Relaxed structures: Zn2HfSnO6

Biaxial strain was applied to Zn2HfSnO6 in the (10-10) plane. Positive strain is tensile. Indices refer to the conventional cell of the ordered crystal (R3). The atoms and the rest of the lattice relaxed, so that the only stress is the imposed one.

Zn2HfSnO6 (R3), -1.6% biaxial strain in the (10-10) plane, relaxed in PBE:
10
Lattice="4.7248 2.6272 1.5562 4.7248 -2.6274 1.5565 4.7291 0.0002 -3.1258" pbc="T T T"
Sn 4.723 0.002 -3.118
O 8.121 -1.006 -1.502
O 5.752 0.737 -1.475
O 8.134 1.767 -0.166
Zn 4.029 -0.017 -0.014
Hf 7.13 -0.006 0.004
Zn 10.985 0.016 -0.013
O 5.728 -1.61 0.071
O 5.76 0.87 1.392
O 8.131 -0.753 1.638

Zn2HfSnO6 (R3), -0.8% biaxial strain in the (10-10) plane, relaxed in PBE:
10
Lattice="4.764 2.6486 1.5484 4.764 -2.6488 1.5486 4.7659 0.0001 -3.1029" pbc="T T T"
O 8.2 -1.011 -1.483
O 5.801 0.741 -1.467
O 8.207 1.772 -0.156
Zn 4.062 -0.009 -0.007
Hf 7.186 -0.003 0.002
Zn 11.042 0.008 -0.006
Sn 14.28 0.001 -0.003
O 5.789 -1.624 0.079
O 5.805 0.882 1.384
O 8.205 -0.757 1.624

Zn2HfSnO6 (R3), +0.8% biaxial strain in the (10-10) plane, relaxed in PBE:
10
Lattice="4.842 2.6915 1.538 4.842 -2.6914 1.5379 4.8405 -0.0001 -3.0712" pbc="T T T"
O 5.918 0.742 -1.467
O 8.402 -0.996 -1.437
O 8.399 1.755 -0.126
Zn 4.125 0.007 0.005
Hf 7.311 0.002 0
Zn 10.956 -0.006 0.004
Sn 14.489 0 0.003
O 5.927 -1.656 0.102
O 5.914 0.915 1.368
O 8.401 -0.764 1.574

Zn2HfSnO6 (R3), +1.6% biaxial strain in the (10-10) plane, relaxed in PBE:
10
Lattice="4.8809 2.7129 1.5323 4.8809 -2.7126 1.5319 4.878 -0.0003 -3.055" pbc="T T T"
O 5.973 0.747 -1.464
O 8.499 -0.991 -1.415
O 8.493 1.748 -0.114
Zn 4.157 0.015 0.009
Hf 7.368 0.004 0
Zn 10.924 -0.013 0.008
Sn 14.603 0.001 0.006
O 5.993 -1.673 0.109
O 5.968 0.928 1.361
O 8.5 -0.767 1.55

Zn2HfSnO6 (R3), +1.6% biaxial strain in the (10-10) plane, other dimensions held, relaxed in PBE:
10
Lattice="4.8799 2.7128 1.5416 4.8799 -2.7128 1.5416 4.8799 0 -3.0831" pbc="T T T"
O 5.984 0.747 -1.482
O 8.515 -0.981 -1.425
O 8.51 1.74 -0.12
Zn 4.139 0.01 0.004
Hf 7.364 0.003 -0.003
Zn 10.868 -0.008 0
Sn 14.607 0.001 -0.001
O 5.997 -1.677 0.107
O 5.979 0.93 1.372
O 8.515 -0.764 1.547
